Relaxed structures: Zr2S3Se

The amount of As in Zr2S3Se was varied, by putting it in place of one S atom (site 1 of 3) in cells of 24 and 12 atoms. In each cell the atoms and the lattice relaxed.

As substituting for S (site 1 of 3) in Zr2S3Se (P3m1), 8.33% As, spin-polarized, relaxed in PBE+D3(BJ) (VASP):
{"group": "P3m1", "cell": {"a": 7.334, "c": 11.669}, "sites": [["As", "1a", 0, 0, 0.7722], ["S", "1b", "1/3", "2/3", 0.2433], ["S", "1c", "2/3", "1/3", 0.996], ["S", "3d", 0.0014, 0.5007, 0.7552], ["S", "3d", 0.1637, 0.3275, 0.9983], ["S", "3d", 0.3383, 0.1691, 0.2458], ["Se", "1c", "2/3", "1/3", 0.491], ["Se", "3d", 0.1669, 0.3338, 0.4919], ["Zr", "1a", 0, 0, 0.1298], ["Zr", "1b", "1/3", "2/3", 0.6361], ["Zr", "3d", 0.0009, 0.5005, 0.1187], ["Zr", "3d", 0.3335, 0.1667, 0.6341]]}

As substituting for S (site 1 of 3) in Zr2S3Se (P3m1), 16.7% As, relaxed in PBE+D3(BJ) (VASP):
12
Lattice="3.636 0 0 -1.818 3.1488 0 0 0 23.7967" pbc="T T T"
Zr 1.818 1.05 1.408
S 0 2.099 2.869
Se 0 0 5.755
Zr 0 2.099 7.414
As 1.818 1.05 9.191
S 0 0 11.948
Zr 1.818 1.05 13.414
S 0 2.099 14.871
Se 0 0 17.781
Zr 0 2.099 19.453
S 1.818 1.05 20.88
S 0 0 23.745
